Relaxed structures: ScSeS

Films of ScSeS with (100) faces were cut to different thicknesses. Each has the bulk's composition, and bare surfaces. Indices refer to the conventional cell of the ordered crystal (P21). The in-plane lattice was held at the bulk's, and all atoms relaxed.

ScSeS (P21), relaxed in PBEsol:
{"group": "P2_1", "cell": {"a": 3.793, "b": 4.989, "c": 6.511, "beta": 103.78}, "sites": [["S", "2a", 0.2026, 0.5025, 0.4263], ["Sc", "2a", 0.1997, 0.0039, 0.3123], ["Se", "2a", 0.4253, 0.287, 0.9806]]}

The (100) surface of ScSeS (P21), 3.7 Å film, relaxed in r2SCAN:
6
Lattice="5.0254 0 0 0 6.6176 0 0 0 15.2144" pbc="T T F"
S 2.356 4.068 6.306
Sc 4.969 4.86 6.987
Se 3.764 0.576 7.234
Se 1.251 0.345 7.98
Sc 2.457 2.679 8.228
S 4.869 3.471 8.908

The (100) surface of ScSeS (P21), 3.7 Å film, relaxed in PBEsol:
6
Lattice="4.9889 0 0 0 6.5111 0 0 0 15.2144" pbc="T T F"
S 2.354 4.026 6.325
Sc 4.928 4.769 6.97
Se 3.727 0.573 7.239
Se 1.232 0.333 7.975
Sc 2.434 2.648 8.244
S 4.848 3.392 8.89

The (100) surface of ScSeS (P21), 7.4 Å film, relaxed in r2SCAN:
12
Lattice="5.0254 0 0 0 6.6176 0 0 0 18.897" pbc="T T F"
S 2.377 4.256 6.299
Se 4.108 0.953 6.787
Sc 4.943 5.013 6.768
Se 0.866 0.435 8.256
Sc 2.434 2.843 8.355
S 4.937 3.639 8.758
S 2.424 4.82 10.139
Sc 4.947 5.617 10.542
Se 3.379 1.407 10.641
Se 1.596 0.89 12.11
Sc 2.43 3.447 12.129
S 4.89 4.204 12.598

The (100) surface of ScSeS (P21), 7.4 Å film, relaxed in PBEsol (doubtful: this method may have relaxed the cell to another structure than the given one):
12
Lattice="4.9889 0 0 0 6.5111 0 0 0 18.897" pbc="T T F"
S 2.406 4.009 6.373
Sc 4.917 4.778 6.789
Se 3.756 0.602 7.245
Se 1.019 0.378 8.041
Sc 2.464 2.742 8.517
S 4.961 3.507 8.789
S 2.467 4.817 10.108
Sc 4.958 5.581 10.38
Se 3.513 1.435 10.856
Se 1.261 1.211 11.652
Sc 2.422 3.546 12.108
S 4.901 4.314 12.524

The (100) surface of ScSeS (P21), 11.0 Å film, relaxed in r2SCAN:
18
Lattice="5.0254 0 0 0 6.6176 0 0 0 22.5796" pbc="T T F"
S 2.449 4.111 6.265
Sc 4.999 4.921 6.687
Se 3.859 0.668 7.159
Se 1.058 0.437 7.97
Sc 2.518 2.891 8.456
S 5.008 3.615 8.684
S 2.475 4.869 10.152
Sc 4.961 5.726 10.241
Se 3.428 1.455 10.946
Se 0.915 1.308 11.633
Sc 2.448 3.655 12.338
S 4.987 4.512 12.428
S 2.495 5.767 13.896
Sc 0.005 6.49 14.123
Se 3.571 2.326 14.61
Se 1.346 2.096 15.42
Sc 2.486 4.46 15.892
S 4.961 5.27 16.315

The (100) surface of ScSeS (P21), 11.0 Å film, relaxed in PBEsol:
18
Lattice="4.9889 0 0 0 6.5111 0 0 0 22.5796" pbc="T T F"
S 2.444 4.006 6.362
Sc 4.954 4.77 6.77
Se 3.81 0.582 7.302
Se 1.102 0.382 8.024
Sc 2.494 2.806 8.552
S 4.972 3.494 8.767
S 2.441 4.795 10.175
Sc 4.9 5.634 10.23
Se 3.415 1.422 10.965
Se 0.92 1.297 11.614
Sc 2.405 3.596 12.35
S 4.935 4.435 12.405
S 2.477 5.736 13.813
Sc 0 6.424 14.028
Se 3.597 2.337 14.555
Se 1.315 2.137 15.277
Sc 2.459 4.46 15.81
S 4.938 5.224 16.218

The (100) surface of ScSeS (P21), 14.7 Å film, relaxed in r2SCAN:
24
Lattice="5.0254 0 0 0 6.6176 0 0 0 26.2622" pbc="T T F"
S 2.447 4.146 6.223
Sc 4.99 4.958 6.639
Se 3.852 0.705 7.113
Se 1.06 0.481 7.902
Sc 2.51 2.934 8.422
S 5.008 3.661 8.644
S 2.49 4.939 10.096
Sc 4.975 5.796 10.171
Se 3.385 1.512 10.882
Se 1.081 1.364 11.556
Sc 2.514 3.773 12.305
S 5.018 4.537 12.337
S 2.506 5.765 13.926
Sc 0.001 6.529 13.957
Se 3.594 2.321 14.706
Se 0.872 2.172 15.38
Sc 2.462 4.507 16.091
S 5.003 5.363 16.167
S 2.495 0.024 17.618
Sc 5.023 0.751 17.841
Se 3.572 3.203 18.36
Se 1.34 2.979 19.149
Sc 2.478 5.344 19.624
S 4.959 6.156 20.04

The (100) surface of ScSeS (P21), 14.7 Å film, relaxed in PBEsol:
24
Lattice="4.9889 0 0 0 6.5111 0 0 0 26.2622" pbc="T T F"
S 2.442 4.028 6.357
Sc 4.948 4.794 6.76
Se 3.805 0.608 7.291
Se 1.101 0.409 7.997
Sc 2.489 2.828 8.549
S 4.973 3.525 8.763
S 2.458 4.841 10.154
Sc 4.919 5.677 10.209
Se 3.404 1.457 10.948
Se 1.075 1.328 11.582
Sc 2.468 3.696 12.351
S 4.963 4.426 12.364
S 2.468 5.71 13.898
Sc 4.963 6.441 13.911
Se 3.57 2.297 14.681
Se 0.91 2.168 15.315
Sc 2.425 4.459 16.053
S 4.953 5.295 16.108
S 2.478 0.1 17.499
Sc 4.983 0.797 17.714
Se 3.595 3.216 18.265
Se 1.311 3.018 18.972
Sc 2.453 5.342 19.503
S 4.937 6.108 19.905
